Relaxed structures: GeSb2STe3

One point defect at a time was put into GeSb2STe3: S vacancy; Ge vacancy; Ge-on-Te antisite (next to 6 Sb). The perfect cell has 28 atoms. Its lattice was held, and the atoms relaxed.

GeSb2STe3 (R3m), relaxed in rev-vdW-DF2 (VASP):
{"group": "R3m", "cell": {"a": 4.18, "c": 40.265}, "sites": [["Ge", "3a", 0, 0, 0.4339], ["S", "3a", 0, 0, 0.8672], ["Sb", "3a", 0, 0, 0.001], ["Sb", "3a", 0, 0, 0.5659], ["Te", "3a", 0, 0, 0.1366], ["Te", "3a", 0, 0, 0.2832], ["Te", "3a", 0, 0, 0.7122]]}

GeSb2STe3 (R3m), relaxed in LDA (CP2K):
{"group": "R3m", "cell": {"a": 4.133, "c": 39.116}, "sites": [["Ge", "3a", 0, 0, 0.5655], ["S", "3a", 0, 0, 0.135], ["Sb", "3a", 0, 0, 0.435], ["Sb", "3a", 0, 0, 0.9984], ["Te", "3a", 0, 0, 0.2864], ["Te", "3a", 0, 0, 0.7173], ["Te", "3a", 0, 0, 0.8624]]}

A neutral S vacancy in GeSb2STe3 (R3m), 28-atom cell, relaxed in rev-vdW-DF2 (VASP):
{"group": "R3m", "cell": {"a": 8.36, "c": 40.265}, "sites": [["Ge", "3a", 0, 0, 0.0627], ["Ge", "9b", 0.1675, 0.3349, 0.3999], ["S", "9b", 0.1736, 0.3473, 0.9654], ["Sb", "3a", 0, 0, 0.4937], ["Sb", "3a", 0, 0, 0.9298], ["Sb", "9b", 0.0001, 0.5001, 0.5008], ["Sb", "9b", 0.0035, 0.5017, 0.937], ["Te", "3a", 0, 0, 0.2195], ["Te", "3a", 0, 0, 0.3647], ["Te", "3a", 0, 0, 0.7894], ["Te", "9b", 0.0019, 0.5009, 0.2167], ["Te", "9b", 0.0061, 0.5031, 0.787], ["Te", "9b", 0.0063, 0.5032, 0.3624]]}

A neutral S vacancy in GeSb2STe3 (R3m), 28-atom cell, relaxed in LDA (CP2K):
{"group": "R3m", "cell": {"a": 8.265, "c": 39.116}, "sites": [["Ge", "3a", 0, 0, 0.9385], ["Ge", "9b", 0.0009, 0.5005, 0.9336], ["S", "9b", 0.0139, 0.507, 0.3659], ["Sb", "3a", 0, 0, 0.0698], ["Sb", "3a", 0, 0, 0.5074], ["Sb", "9b", 0.0007, 0.5004, 0.4993], ["Sb", "9b", 0.1678, 0.3356, 0.3948], ["Te", "3a", 0, 0, 0.2116], ["Te", "3a", 0, 0, 0.636], ["Te", "3a", 0, 0, 0.7796], ["Te", "9b", 0.1681, 0.3361, 0.1165], ["Te", "9b", 0.1703, 0.3405, 0.5479], ["Te", "9b", 0.1711, 0.3421, 0.972]]}

A neutral Ge vacancy in GeSb2STe3 (R3m), 28-atom cell, relaxed in rev-vdW-DF2 (VASP):
{"group": "R3m", "cell": {"a": 8.36, "c": 40.265}, "sites": [["Ge", "9b", 0.1749, 0.3498, 0.8955], ["S", "3a", 0, 0, 0.1336], ["S", "9b", 0.0054, 0.5027, 0.1341], ["Sb", "3a", 0, 0, 0.4357], ["Sb", "3a", 0, 0, 0.9989], ["Sb", "9b", 0.1684, 0.3369, 0.3317], ["Sb", "9b", 0.1692, 0.3383, 0.7676], ["Te", "3a", 0, 0, 0.2874], ["Te", "3a", 0, 0, 0.7174], ["Te", "3a", 0, 0, 0.8644], ["Te", "9b", 0.0013, 0.5007, 0.7171], ["Te", "9b", 0.0028, 0.5014, 0.2871], ["Te", "9b", 0.1748, 0.3496, 0.1991]]}

A neutral Ge vacancy in GeSb2STe3 (R3m), 28-atom cell, relaxed in LDA (CP2K):
{"group": "R3m", "cell": {"a": 8.265, "c": 39.116}, "sites": [["Ge", "9b", 0.0145, 0.5072, 0.9381], ["S", "3a", 0, 0, 0.3621], ["S", "9b", 0.1669, 0.3339, 0.6972], ["Sb", "3a", 0, 0, 0.0648], ["Sb", "3a", 0, 0, 0.5029], ["Sb", "9b", 0.0025, 0.5012, 0.5018], ["Sb", "9b", 0.0039, 0.5019, 0.064], ["Te", "3a", 0, 0, 0.214], ["Te", "3a", 0, 0, 0.6371], ["Te", "3a", 0, 0, 0.7824], ["Te", "9b", 0.0118, 0.5059, 0.6364], ["Te", "9b", 0.1672, 0.3343, 0.1157], ["Te", "9b", 0.1678, 0.3355, 0.5477]]}

A neutral Ge-on-Te antisite (next to 6 Sb) in GeSb2STe3 (R3m), 28-atom cell, relaxed in rev-vdW-DF2 (VASP):
28
Lattice="4.1799 -7.2398 0 4.1799 7.2398 0 0 4.8265 13.4218" pbc="T T T"
Sb 2.233 -3.516 0.27
Sb 4.157 -0.183 0.27
Ge 4.258 -2.463 1.935
Te 2.047 1.226 1.994
Te 6.245 1.216 2.001
Te 4.138 4.847 1.994
Sb 2.4 -1.39 3.79
Sb 4.123 2.442 3.902
Sb 4.133 -4.809 4.087
Sb 6.228 -1.182 4.087
S 4.176 -0.099 5.287
S 2.006 3.663 5.339
S 6.35 3.665 5.287
S 3.937 7.375 5.334
Te 2.048 1.199 7.924
Te 4.162 4.86 7.924
Te 4.189 -2.423 8.04
Te 6.254 1.211 7.987
Ge 4.149 2.426 9.32
Ge 6.273 6.026 9.381
Ge 2.149 6.053 9.513
Ge 4.188 9.585 9.513
Te 4.108 0.075 11.574
Te 2.101 3.609 11.58
Te 6.165 3.637 11.574
Te 4.164 7.244 11.572
Sb 4.159 -2.406 13.146
Sb 2.142 8.412 13.352

A neutral Ge-on-Te antisite (next to 6 Sb) in GeSb2STe3 (R3m), 28-atom cell, relaxed in LDA (CP2K):
28
Lattice="4.1326 -7.1579 0 4.1326 7.1579 0 0 4.7719 13.0388" pbc="T T T"
Sb 2.212 -3.486 0.227
Sb 4.121 -0.18 0.227
Ge 4.185 -2.421 1.886
Te 2.037 1.203 1.96
Te 6.187 1.195 1.958
Te 4.105 4.785 1.96
Sb 2.36 -1.367 3.739
Sb 4.1 2.4 3.845
Sb 4.111 -4.749 3.979
Sb 6.165 -1.193 3.979
S 4.14 -0.11 5.227
S 6.294 3.621 5.227
S 3.954 7.256 5.227
S 1.999 3.613 5.269
Te 1.999 1.193 7.649
Te 4.095 4.824 7.649
Te 6.161 1.21 7.696
Te 4.122 -2.384 7.772
Ge 4.081 2.411 9.008
Ge 6.177 5.973 9.101
Ge 2.103 6.007 9.216
Ge 4.11 9.485 9.216
Te 4.075 0.071 11.201
Te 2.082 3.565 11.202
Te 6.104 3.586 11.201
Te 4.121 7.16 11.223
Sb 4.115 -2.381 12.762
Sb 2.096 8.329 13.006
